Relaxed structures: Ga4AlAs5

In Ga4AlAs5, one Ga atom in 12 (site 1 of 4) was replaced by Zn, In or Sn. All runs used one cell of 30 atoms, in which the atoms and the lattice relaxed.

Ga4AlAs5 (R3m), relaxed in PBE (GPAW):
{"group": "R3m", "cell": {"a": 4.074, "c": 49.882}, "sites": [["Al", "3a", 0, 0, 0.4001], ["As", "3a", 0, 0, 0.1499], ["As", "3a", 0, 0, 0.3503], ["As", "3a", 0, 0, 0.55], ["As", "3a", 0, 0, 0.7496], ["As", "3a", 0, 0, 0.9501], ["Ga", "3a", 0, 0, 0.0001], ["Ga", "3a", 0, 0, 0.1999], ["Ga", "3a", 0, 0, 0.6001], ["Ga", "3a", 0, 0, 0.7998]]}

Zn substituting for Ga (site 1 of 4) in Ga4AlAs5 (R3m), 1 in 12, relaxed in PBE (GPAW):
30
Lattice="-0.0009 -7.0456 0.0014 -6.1012 -3.5235 -0.0014 2.0279 -1.1708 -16.6364" pbc="T T T"
Ga -2.04 -8.218 -16.594
Ga -4.073 -4.694 -16.595
Zn -0.006 -4.694 -16.63
As -4.093 -9.38 -15.8
As -2.021 -5.858 -15.8
As -0.005 -2.367 -15.8
Al -4.062 -9.398 -13.329
Al -2.046 -5.875 -13.329
Al -0.003 -2.336 -13.329
As -4.077 -7.048 -12.5
As -0.004 -7.037 -12.499
As -2.031 -3.525 -12.502
Ga -4.073 -7.045 -10.006
Ga -0.004 -7.042 -10.005
Ga -2.036 -3.522 -10.009
As -2.037 -8.219 -9.159
As -4.07 -4.696 -9.16
As -0.004 -4.695 -9.154
Ga -2.037 -8.221 -6.662
Ga -4.068 -4.695 -6.663
Ga -0.006 -4.694 -6.659
As -4.074 -9.391 -5.819
As -2.037 -5.874 -5.819
As 0.001 -2.345 -5.819
Ga -4.054 -9.403 -3.312
Ga -2.037 -5.852 -3.311
Ga -0.019 -2.357 -3.311
As -4.07 -7.045 -2.475
As -0.003 -7.044 -2.473
As -2.036 -3.522 -2.46

In substituting for Ga (site 1 of 4) in Ga4AlAs5 (R3m), 1 in 12, relaxed in PBE (GPAW):
30
Lattice="-0.0001 -7.0886 0.0001 -6.1389 -3.5444 -0.0001 2.0458 -1.1811 -16.7043" pbc="T T T"
Ga -2.047 -8.27 -16.698
Ga -4.093 -4.725 -16.698
In -0.001 -4.725 -16.7
As -3.998 -9.506 -15.806
As -2.142 -5.962 -15.806
As 0 -2.252 -15.806
Al -4.077 -9.461 -13.326
Al -2.064 -5.918 -13.326
Al 0 -2.343 -13.326
As -4.104 -7.095 -12.523
As 0 -7.075 -12.523
As -2.035 -3.551 -12.529
Ga -4.098 -7.091 -10.019
Ga 0 -7.083 -10.018
Ga -2.041 -3.547 -10.026
As -2.047 -8.273 -9.197
As -4.09 -4.724 -9.197
As -0.003 -4.724 -9.183
Ga -2.047 -8.275 -6.699
Ga -4.089 -4.723 -6.699
Ga -0.004 -4.723 -6.689
As -4.1 -9.447 -5.869
As -2.048 -5.917 -5.869
As 0.008 -2.356 -5.869
Ga -4.107 -9.443 -3.371
Ga -2.047 -5.926 -3.371
Ga 0.015 -2.353 -3.371
As -2.046 -3.545 -2.628
As -4.093 -7.089 -2.504
As 0 -7.088 -2.504

Sn substituting for Ga (site 1 of 4) in Ga4AlAs5 (R3m), 1 in 12, relaxed in PBE (GPAW):
30
Lattice="0.0035 -7.1281 0.0015 -6.1749 -3.561 -0.0015 2.0535 -1.1856 -16.7162" pbc="T T T"
As -3.995 -9.57 -15.799
As 0 -9.366 -15.804
As -2.178 -6.004 -15.805
Al -4.104 -9.507 -13.3
Al -2.072 -5.945 -13.303
Al -0.002 -2.359 -13.303
As -4.128 -7.128 -12.525
As -0.001 -7.115 -12.523
As -2.052 -3.566 -12.532
Ga -4.121 -7.128 -9.996
Ga 0.002 -7.121 -9.994
Ga -2.053 -3.565 -10.006
As -2.058 -8.317 -9.203
As -4.116 -4.747 -9.205
As -0.003 -4.749 -9.189
Ga -2.058 -8.315 -6.697
Ga -4.117 -4.747 -6.699
Ga -0.004 -4.749 -6.687
As -4.121 -9.497 -5.888
As -2.063 -5.943 -5.887
As 0.001 -2.368 -5.887
Ga -4.145 -9.484 -3.394
Ga -2.061 -5.968 -3.391
Ga 0.024 -2.357 -3.391
As -2.064 -3.559 -2.666
As -4.119 -7.124 -2.532
As -0.001 -7.125 -2.531
Ga -4.111 -7.128 -0.036
Ga 0.007 -7.13 -0.034
Sn -2.05 -3.567 0.001
